Relaxed structures: KAuSe

Films of KAuSe were cut with (010) or (100) faces. Each has the bulk's composition, and bare surfaces. The in-plane lattice was held at the bulk's, and all atoms relaxed.

KAuSe (Cmcm), relaxed in PBEsol:
{"group": "Cmcm", "cell": {"a": 6.443, "b": 8.139, "c": 6.675}, "sites": [["Au", "4a", 0, 0, 0], ["K", "4c", 0, 0.3624, 0.75], ["Se", "4c", 0, 0.2159, 0.25]]}

The (010) surface of KAuSe (Cmcm), 12.2 Å film, relaxed in HSE06:
18
Lattice="7.0853 0 0 0 6.5774 0 0 0 24.6531" pbc="T T F"
Se 1.771 3.289 6.525
K 1.771 0 7.111
Au 3.553 3.289 8.168
Au 7.075 3.289 8.168
K 5.314 0 9.506
Se 5.314 3.289 9.859
Se 1.771 0 10.658
K 1.771 3.289 11.123
Au 0 0 12.327
Au 3.543 0 12.327
K 5.314 3.289 13.53
Se 5.314 0 13.995
Se 1.771 3.289 14.794
K 1.771 0 15.147
Au 0.011 3.289 16.485
Au 3.532 3.289 16.485
K 5.314 0 17.542
Se 5.314 3.289 18.128

The (010) surface of KAuSe (Cmcm), 12.2 Å film, relaxed in PBEsol:
18
Lattice="6.6746 0 0 0 6.4431 0 0 0 24.6531" pbc="T T F"
Se 1.669 3.222 6.466
K 1.669 0 7.116
Au 3.351 3.222 8.196
Au 6.661 3.222 8.196
K 5.006 0 9.493
Se 5.006 3.222 9.98
Se 1.669 0 10.568
K 1.669 3.222 11.145
Au 0 0 12.327
Au 3.337 0 12.327
K 5.006 3.222 13.508
Se 5.006 0 14.085
Se 1.669 3.222 14.673
K 1.669 0 15.16
Au 0.013 3.222 16.457
Au 3.324 3.222 16.457
K 5.006 0 17.537
Se 5.006 3.222 18.187

The (010) surface of KAuSe (Cmcm), 12.2 Å film, relaxed in r2SCAN:
18
Lattice="6.805 0 0 0 6.5111 0 0 0 24.6531" pbc="T T F"
Se 1.701 3.256 6.498
K 1.701 0 7.126
Au 3.415 3.256 8.214
Au 6.793 3.256 8.214
K 5.104 0 9.493
Se 5.104 3.256 9.985
Se 1.701 0 10.581
K 1.701 3.256 11.159
Au 0 0 12.327
Au 3.402 0 12.327
K 5.104 3.256 13.494
Se 5.104 0 14.072
Se 1.701 3.256 14.668
K 1.701 0 15.16
Au 0.012 3.256 16.439
Au 3.39 3.256 16.439
K 5.104 0 17.527
Se 5.104 3.256 18.155

The (100) surface of KAuSe (Cmcm), 9.7 Å film, relaxed in HSE06:
18
Lattice="7.0853 0 0 0 8.1294 0 0 0 19.4428" pbc="T T F"
Se 1.771 2.384 6.404
Au 0 4.065 6.378
Au 3.543 4.065 6.378
Se 5.314 5.746 6.404
K 5.314 1.161 6.522
K 1.771 6.969 6.522
Au 0 0 9.721
Au 3.543 0 9.721
Se 5.314 1.666 9.721
K 1.771 2.972 9.721
K 5.314 5.157 9.721
Se 1.771 6.463 9.721
K 5.314 1.161 12.921
K 1.771 6.969 12.921
Se 1.771 2.384 13.039
Se 5.314 5.746 13.039
Au 0 4.065 13.065
Au 3.543 4.065 13.065

The (100) surface of KAuSe (Cmcm), 9.7 Å film, relaxed in PBEsol:
18
Lattice="6.6746 0 0 0 8.1392 0 0 0 19.4428" pbc="T T F"
Se 1.669 2.304 6.475
Au 0 4.07 6.477
Au 3.337 4.07 6.477
Se 5.006 5.835 6.475
K 5.006 1.185 6.575
K 1.669 6.954 6.575
Au 0 0 9.721
Au 3.337 0 9.721
Se 5.006 1.757 9.721
K 1.669 2.954 9.721
K 5.006 5.185 9.721
Se 1.669 6.382 9.721
K 5.006 1.185 12.868
K 1.669 6.954 12.868
Se 1.669 2.304 12.968
Au 0 4.07 12.965
Au 3.337 4.07 12.965
Se 5.006 5.835 12.968

The (100) surface of KAuSe (Cmcm), 9.7 Å film, relaxed in r2SCAN:
18
Lattice="6.805 0 0 0 8.1293 0 0 0 19.4428" pbc="T T F"
Se 1.701 2.31 6.438
Au 0 4.065 6.445
Au 3.402 4.065 6.445
Se 5.104 5.82 6.438
K 5.104 1.177 6.538
K 1.701 6.952 6.538
Au 0 0 9.721
Au 3.402 0 9.721
Se 5.104 1.744 9.721
K 1.701 2.953 9.721
K 5.104 5.177 9.721
Se 1.701 6.385 9.721
K 5.104 1.177 12.905
K 1.701 6.952 12.905
Se 1.701 2.31 13.005
Au 0 4.065 12.998
Au 3.402 4.065 12.998
Se 5.104 5.82 13.005
